Relaxed structures: BaPdAgZn

Films of BaPdAgZn with (11-20) faces were cut to different thicknesses. Each has the bulk's composition, and bare surfaces. The in-plane lattice was held at the bulk's, and all atoms relaxed.

The (11-20) surface of BaPdAgZn (R3m), 4.5 Å film, relaxed in r2SCAN:
8
Lattice="7.6677 -0.0493 0 -2.3097 5.7498 0 0 0 15.239" pbc="T T F"
Ag 5.134 0.578 6.35
Ba 2.508 2.742 6.421
Zn -1.257 3.167 6.551
Pd 0.303 5.12 6.695
Pd 5.292 2.221 8.544
Zn 3.732 0.267 8.688
Ba 5.187 5.592 8.818
Ag 0.146 3.478 8.889

The (11-20) surface of BaPdAgZn (R3m), 4.5 Å film, relaxed in PBEsol:
8
Lattice="7.5495 0 0 -2.2377 5.6512 0 0 0 15.239" pbc="T T F"
Ag 5.059 0.604 6.368
Ba 2.496 2.736 6.461
Zn -1.206 3.077 6.546
Pd 0.311 5.063 6.687
Pd 5.205 2.237 8.552
Zn 3.687 0.252 8.693
Ba 5.152 5.562 8.778
Ag 0.166 3.43 8.871

The (11-20) surface of BaPdAgZn (R3m), 4.5 Å film, relaxed in r2SCAN+D3(BJ)-ATM:
8
Lattice="7.6211 -0.0373 0 -2.287 5.7125 0 0 0 15.239" pbc="T T F"
Ag 5.123 0.577 6.357
Ba 2.495 2.725 6.402
Zn -1.252 3.146 6.551
Pd 0.301 5.101 6.687
Pd 5.255 2.226 8.552
Zn 3.702 0.271 8.688
Ba 5.162 5.563 8.837
Ag 0.169 3.451 8.882

The (11-20) surface of BaPdAgZn (R3m), 6.7 Å film, relaxed in r2SCAN:
12
Lattice="7.6677 -0.0493 0 -2.3097 5.7498 0 0 0 17.4779" pbc="T T F"
Ba 2.55 2.8 6.261
Ag 5.057 0.689 6.499
Zn 6.392 3.027 6.6
Pd 0.349 5.047 6.615
Zn 3.622 0.216 8.739
Pd 5.133 2.349 8.739
Ag 0.27 3.339 8.739
Ba 5.348 5.642 8.739
Zn 6.392 3.027 10.878
Pd 0.349 5.047 10.863
Ag 5.057 0.689 10.979
Ba 2.55 2.8 11.216

The (11-20) surface of BaPdAgZn (R3m), 6.7 Å film, relaxed in PBEsol:
12
Lattice="7.5495 0 0 -2.2377 5.6512 0 0 0 17.4779" pbc="T T F"
Ba 2.53 2.782 6.309
Ag 4.993 0.703 6.513
Zn 6.309 3.017 6.6
Pd 0.368 4.985 6.616
Zn 3.6 0.203 8.739
Pd 5.053 2.359 8.739
Ag 0.271 3.299 8.739
Ba 5.303 5.606 8.739
Zn 6.309 3.017 10.878
Pd 0.368 4.985 10.862
Ag 4.993 0.703 10.965
Ba 2.53 2.782 11.169

The (11-20) surface of BaPdAgZn (R3m), 6.7 Å film, relaxed in r2SCAN+D3(BJ)-ATM:
12
Lattice="7.6211 -0.0373 0 -2.287 5.7125 0 0 0 17.4779" pbc="T T F"
Ba 2.539 2.781 6.253
Ag 5.044 0.68 6.504
Zn 6.355 3.02 6.6
Pd 0.344 5.029 6.615
Zn 3.599 0.224 8.739
Pd 5.096 2.352 8.739
Ag 0.284 3.318 8.739
Ba 5.319 5.621 8.739
Zn 6.355 3.02 10.878
Pd 0.344 5.029 10.863
Ag 5.044 0.68 10.974
Ba 2.539 2.781 11.225

The (11-20) surface of BaPdAgZn (R3m), 9.0 Å film, relaxed in r2SCAN:
16
Lattice="7.6677 -0.0493 0 -2.3097 5.7498 0 0 0 19.7169" pbc="T T F"
Ba 2.559 2.835 6.253
Ag 5.025 0.692 6.468
Zn 6.44 2.964 6.595
Pd 0.345 5.025 6.616
Ba 5.353 5.676 8.599
Zn 3.637 0.186 8.749
Pd 5.181 2.306 8.74
Ag 0.173 3.431 8.83
Ag 5.162 0.531 10.887
Zn 6.316 3.037 10.967
Pd 0.193 5.206 10.977
Ba 2.674 2.826 11.118
Zn 3.761 0.114 13.122
Pd 5.334 2.126 13.101
Ag 0.036 3.592 13.249
Ba 5.238 5.685 13.464

The (11-20) surface of BaPdAgZn (R3m), 9.0 Å film, relaxed in PBEsol:
16
Lattice="7.5495 0 0 -2.2377 5.6512 0 0 0 19.7169" pbc="T T F"
Ba 2.54 2.811 6.315
Ag 4.963 0.702 6.493
Zn 6.36 2.956 6.602
Pd 0.361 4.967 6.627
Ba 5.304 5.635 8.614
Pd 5.105 2.313 8.742
Zn 3.594 0.191 8.759
Ag 0.192 3.384 8.83
Ag 5.085 0.558 10.886
Zn 6.25 3.017 10.958
Pd 0.211 5.139 10.974
Ba 2.648 2.809 11.102
Zn 3.704 0.131 13.115
Pd 5.255 2.142 13.09
Ag 0.069 3.528 13.224
Ba 5.196 5.637 13.402

The (11-20) surface of BaPdAgZn (R3m), 9.0 Å film, relaxed in r2SCAN+D3(BJ)-ATM:
16
Lattice="7.6211 -0.0373 0 -2.287 5.7125 0 0 0 19.7169" pbc="T T F"
Ba 2.548 2.815 6.252
Ag 5.011 0.684 6.475
Zn 6.402 2.957 6.596
Pd 0.341 5.008 6.62
Ba 5.326 5.653 8.606
Pd 5.144 2.31 8.742
Zn 3.616 0.192 8.753
Ag 0.187 3.405 8.83
Ag 5.141 0.53 10.887
Zn 6.283 3.029 10.964
Pd 0.19 5.185 10.975
Ba 2.659 2.816 11.111
Zn 3.735 0.12 13.121
Pd 5.295 2.133 13.097
Ag 0.057 3.559 13.242
Ba 5.215 5.652 13.465

The (11-20) surface of BaPdAgZn (R3m), 11.2 Å film, relaxed in r2SCAN:
20
Lattice="7.6677 -0.0493 0 -2.3097 5.7498 0 0 0 21.9558" pbc="T T F"
Ba 2.539 2.813 6.227
Ag 5.041 0.69 6.46
Zn 6.415 2.995 6.6
Pd 0.35 5.035 6.623
Ba 5.346 5.677 8.613
Pd 5.19 2.282 8.741
Zn 3.675 0.161 8.753
Ag 0.162 3.423 8.813
Ag 5.101 0.609 10.978
Ba 2.687 2.86 10.978
Zn 6.321 3.009 10.978
Pd 0.238 5.156 10.978
Ag 0.162 3.423 13.143
Zn 3.675 0.161 13.202
Pd 5.19 2.282 13.215
Ba 5.346 5.677 13.343
Pd 0.35 5.035 15.333
Zn 6.415 2.995 15.356
Ag 5.041 0.69 15.496
Ba 2.539 2.813 15.728

The (11-20) surface of BaPdAgZn (R3m), 11.2 Å film, relaxed in PBEsol:
20
Lattice="7.5495 0 0 -2.2377 5.6512 0 0 0 21.9558" pbc="T T F"
Ba 2.52 2.79 6.296
Ag 4.981 0.699 6.496
Zn 6.335 2.987 6.616
Pd 0.368 4.976 6.641
Ba 5.298 5.636 8.642
Zn 3.633 0.167 8.77
Pd 5.113 2.293 8.753
Ag 0.18 3.374 8.823
Ag 5.031 0.629 10.978
Ba 2.657 2.841 10.978
Zn 6.249 2.996 10.978
Pd 0.256 5.091 10.978
Ag 0.18 3.374 13.133
Zn 3.633 0.167 13.186
Pd 5.113 2.293 13.203
Ba 5.298 5.636 13.314
Zn 6.335 2.987 15.34
Pd 0.368 4.976 15.315
Ag 4.981 0.699 15.46
Ba 2.52 2.79 15.66

The (11-20) surface of BaPdAgZn (R3m), 11.2 Å film, relaxed in r2SCAN+D3(BJ)-ATM:
20
Lattice="7.6211 -0.0373 0 -2.287 5.7125 0 0 0 21.9558" pbc="T T F"
Ba 2.528 2.792 6.233
Ag 5.03 0.68 6.472
Zn 6.376 2.99 6.606
Pd 0.345 5.018 6.63
Ba 5.319 5.654 8.628
Pd 5.153 2.286 8.747
Zn 3.653 0.166 8.759
Ag 0.176 3.397 8.816
Ag 5.081 0.605 10.978
Ba 2.673 2.85 10.978
Zn 6.29 3.001 10.978
Pd 0.234 5.136 10.978
Ag 0.176 3.397 13.14
Zn 3.653 0.166 13.197
Pd 5.153 2.286 13.209
Ba 5.319 5.654 13.327
Pd 0.345 5.018 15.325
Zn 6.376 2.99 15.35
Ag 5.03 0.68 15.484
Ba 2.528 2.792 15.723
